Relaxed structures: NiO

In NiO, one Ni atom in 14 was replaced by Si, P or Pb. All runs used one cell of 28 atoms, in which the atoms and the lattice relaxed.

NiO (R-3m), spin-polarized, relaxed in SOGGA (VASP):
{"group": "R-3m", "cell": {"a": 2.916, "c": 7.066}, "sites": [["Ni", "3a", 0, 0, 0], ["O", "3b", 0, 0, 0.5]]}

Si substituting for Ni in NiO (R-3m), 1 in 14, spin-polarized, relaxed in PBEsol (our DFT code):
{"group": "R-3", "cell": {"a": 7.729, "c": 14.325}, "sites": [["Ni", "3b", 0, 0, 0.5], ["Ni", "18f", 0.045, 0.2376, 0.6657], ["Ni", "18f", 0.056, 0.241, 0.1667], ["O", "6c", 0, 0, 0.2497], ["O", "18f", 0.0471, 0.2377, 0.4171], ["O", "18f", 0.0529, 0.2122, 0.9276], ["Si", "3a", 0, 0, 0]]}

Si substituting for Ni in NiO (R-3m), 1 in 14, spin-polarized, relaxed in SOGGA (VASP):
{"group": "R-3", "cell": {"a": 7.713, "c": 14.264}, "sites": [["Ni", "3b", 0, 0, 0.5], ["Ni", "18f", 0.0449, 0.2376, 0.6655], ["Ni", "18f", 0.0551, 0.2411, 0.1672], ["O", "6c", 0, 0, 0.25], ["O", "18f", 0.0466, 0.2375, 0.4171], ["O", "18f", 0.0527, 0.2125, 0.9271], ["Si", "3a", 0, 0, 0]]}

Si substituting for Ni in NiO (R-3m), 1 in 14, spin-polarized, relaxed in r2SCAN (our DFT code):
{"group": "R-3", "cell": {"a": 7.778, "c": 14.533}, "sites": [["Ni", "3b", 0, 0, 0.5], ["Ni", "18f", 0.0464, 0.2381, 0.6661], ["Ni", "18f", 0.05, 0.2389, 0.1667], ["O", "6c", 0, 0, 0.2508], ["O", "18f", 0.049, 0.2384, 0.4168], ["O", "18f", 0.0491, 0.2109, 0.9288], ["Si", "3a", 0, 0, 0]]}

Pb substituting for Ni in NiO (R-3m), 1 in 14, spin-polarized, relaxed in PBEsol (our DFT code):
{"group": "R-3", "cell": {"a": 7.885, "c": 14.457}, "sites": [["Ni", "3b", 0, 0, 0.5], ["Ni", "18f", 0.04, 0.2308, 0.6682], ["Ni", "18f", 0.0632, 0.2413, 0.1648], ["O", "6c", 0, 0, 0.2484], ["O", "18f", 0.0384, 0.2303, 0.4147], ["O", "18f", 0.0502, 0.2741, 0.9089], ["Pb", "3a", 0, 0, 0]]}

Pb substituting for Ni in NiO (R-3m), 1 in 14, spin-polarized, relaxed in SOGGA (VASP):
{"group": "R-3", "cell": {"a": 7.861, "c": 14.416}, "sites": [["Ni", "3b", 0, 0, 0.5], ["Ni", "18f", 0.0398, 0.2308, 0.6682], ["Ni", "18f", 0.0633, 0.2409, 0.1645], ["O", "6c", 0, 0, 0.2483], ["O", "18f", 0.0385, 0.2303, 0.4148], ["O", "18f", 0.0513, 0.2747, 0.909], ["Pb", "3a", 0, 0, 0]]}

Pb substituting for Ni in NiO (R-3m), 1 in 14, spin-polarized, relaxed in r2SCAN (our DFT code):
{"group": "R-3", "cell": {"a": 7.963, "c": 14.652}, "sites": [["Ni", "3b", 0, 0, 0.5], ["Ni", "18f", 0.0411, 0.2308, 0.6679], ["Ni", "18f", 0.0602, 0.2419, 0.1659], ["O", "6c", 0, 0, 0.2482], ["O", "18f", 0.0408, 0.2323, 0.4152], ["O", "18f", 0.0517, 0.2691, 0.9099], ["Pb", "3a", 0, 0, 0]]}

Pb substituting for Ni in NiO (R-3m), 1 in 14, spin-polarized, relaxed in HSE06 (our DFT code):
{"group": "R-3", "cell": {"a": 7.979, "c": 14.715}, "sites": [["Ni", "3b", 0, 0, 0.5], ["Ni", "18f", 0.0414, 0.2309, 0.6679], ["Ni", "18f", 0.0596, 0.2424, 0.1665], ["O", "6c", 0, 0, 0.2481], ["O", "18f", 0.0408, 0.2326, 0.4151], ["O", "18f", 0.051, 0.267, 0.9102], ["Pb", "3a", 0, 0, 0]]}
